Relaxed structures: Hg2As3Br

Films of Hg2As3Br were cut with (001), (010), (100) or (110) faces. Each has the bulk's composition, and bare surfaces. The in-plane lattice was held at the bulk's, and all atoms relaxed.

The (010) surface of Hg2As3Br (C2/c), 9.3 Å film, relaxed in r2SCAN:
24
Lattice="8.263 0.0808 0 -1.2995 8.0818 0 0 0 21.488" pbc="T T F"
As 2.066 0.02 6.405
Br 1.416 4.061 7.157
Hg 6.338 2.915 7.455
Hg 4.757 5.287 7.455
As 3.871 0.925 7.712
As -1.039 7.197 7.712
As 7.851 1.198 8.954
As 3.244 7.005 8.954
Hg 2.609 2.402 9.455
Hg 0.223 5.72 9.455
Br 5.548 4.101 10.165
As 6.197 0.061 10.363
As 1.416 4.061 11.125
Br 2.066 0.02 11.323
Hg 5.004 1.72 12.033
Hg 6.091 6.483 12.033
As -0.237 2.923 12.534
As 3.069 5.199 12.534
As 3.742 3.197 13.776
As 7.353 5.006 13.776
Hg 1.275 1.206 14.033
Hg 1.557 6.916 14.033
Br 6.197 0.061 14.331
As 5.548 4.101 15.083

The (010) surface of Hg2As3Br (C2/c), 9.3 Å film, relaxed in PBEsol:
24
Lattice="8.1191 -0.0022 0 -1.3571 7.9933 0 0 0 21.488" pbc="T T F"
As 2.03 -0.001 6.411
Br 1.351 3.996 7.195
Hg 6.186 2.806 7.532
Hg 4.635 5.184 7.532
As 3.838 0.882 7.737
As -1.136 7.11 7.737
As 7.742 1.143 8.985
As 3.079 6.847 8.985
Hg 2.543 2.347 9.443
Hg 0.159 5.645 9.443
Br 5.411 3.995 10.198
As 6.089 -0.002 10.402
As 1.351 3.996 11.086
Br 2.03 -0.001 11.29
Hg 4.897 1.648 12.045
Hg 5.924 6.342 12.045
As -0.302 2.851 12.503
As 3.004 5.141 12.503
As 3.602 3.112 13.751
As 7.219 4.878 13.751
Hg 1.255 1.188 13.956
Hg 1.448 6.804 13.956
Br 6.089 -0.002 14.293
As 5.411 3.995 15.077

The (100) surface of Hg2As3Br (C2/c), 8.0 Å film, relaxed in r2SCAN:
24
Lattice="8.263 0 0 0 9.3692 0 0 0 20.5848" pbc="T T F"
Hg 3.263 1.643 7.114
Hg 7.395 7.726 7.114
Br 2.316 3.946 7.328
Br 6.447 5.423 7.328
As 0.331 0.536 7.446
As 4.462 8.833 7.446
As 6.689 1.896 8.137
As 2.557 7.473 8.137
As 5.248 0.483 9.541
As 1.116 8.886 9.541
Hg 7.834 3.39 9.842
Hg 3.703 5.979 9.842
Hg 2.497 1.294 10.743
Hg 6.629 8.075 10.743
As 5.084 4.201 11.044
As 0.952 5.168 11.044
As 3.642 2.789 12.447
As 7.774 6.581 12.447
As 1.738 4.149 13.139
As 5.869 5.221 13.139
Br 8.016 0.739 13.257
Br 3.884 8.631 13.257
Hg 7.068 3.042 13.471
Hg 2.937 6.327 13.471

The (100) surface of Hg2As3Br (C2/c), 8.0 Å film, relaxed in PBEsol:
24
Lattice="8.1191 0 0 0 9.2827 0 0 0 20.5848" pbc="T T F"
Hg 3.187 1.617 7.155
Hg 7.246 7.666 7.155
As 0.306 0.585 7.43
Br 2.292 3.93 7.433
Br 6.352 5.353 7.433
As 4.366 8.698 7.43
As 6.483 1.912 8.122
As 2.424 7.371 8.122
As 5.112 0.429 9.538
As 1.053 8.854 9.538
Hg 7.623 3.37 9.855
Hg 3.563 5.913 9.855
Hg 2.529 1.271 10.729
Hg 6.588 8.011 10.729
As 5.039 4.212 11.047
As 0.98 5.07 11.047
As 3.668 2.73 12.463
As 7.728 6.553 12.463
Br 7.859 0.712 13.151
As 1.726 4.057 13.155
As 5.786 5.226 13.155
Br 3.8 8.571 13.151
Hg 6.965 3.024 13.429
Hg 2.905 6.258 13.429

The (110) surface of Hg2As3Br (C2/c), 12.1 Å film, relaxed in r2SCAN:
24
Lattice="8.263 0.0527 0 -0.6498 6.1866 0 0 0 24.0113" pbc="T T F"
Br 5.883 0.969 5.899
Hg 6.494 3.175 6.967
As 2.004 2.21 7.478
As 3.779 3.871 7.795
Hg 2.547 6.166 8.031
As -0.321 4.577 8.448
As 0.461 2.434 9.388
Hg 5.825 1.231 9.915
As 4.444 3.388 10.086
As 6.229 5.066 10.155
Br 2.205 6.175 11.189
Hg 1.73 3.07 11.494
Hg 7.274 5.029 12.518
Br 6.799 1.924 12.822
As 2.775 3.033 13.856
As 4.56 4.712 13.925
Hg 3.828 0.681 14.097
As 0.28 5.612 14.624
As 1.062 3.47 15.563
Hg 6.457 1.933 15.98
As 5.226 4.229 16.216
As 7 5.89 16.533
Hg 2.51 4.925 17.044
Br 3.771 0.944 18.112

The (110) surface of Hg2As3Br (C2/c), 12.1 Å film, relaxed in PBEsol:
24
Lattice="8.1191 -0.0015 0 -0.6786 6.125 0 0 0 24.0113" pbc="T T F"
Br 5.701 0.853 6.04
Hg 6.27 3.089 7.049
As 1.871 2.153 7.496
As 3.644 3.815 7.831
Hg 2.41 6.091 8.087
As -0.342 4.547 8.464
As 0.363 2.398 9.433
Hg 5.71 1.21 9.939
As 4.28 3.316 10.127
As 6.067 4.999 10.174
Br 2.122 6.079 11.184
Hg 1.673 3.037 11.503
Hg 7.122 4.917 12.509
Br 6.673 1.876 12.827
As 2.728 2.955 13.838
As 4.515 4.638 13.884
Hg 3.764 0.62 14.072
As 0.313 5.559 14.579
As 1.018 3.409 15.547
Hg 6.385 1.864 15.924
As 5.151 4.14 16.18
As 6.925 5.801 16.516
Hg 2.525 4.866 16.962
Br 3.772 0.977 17.971
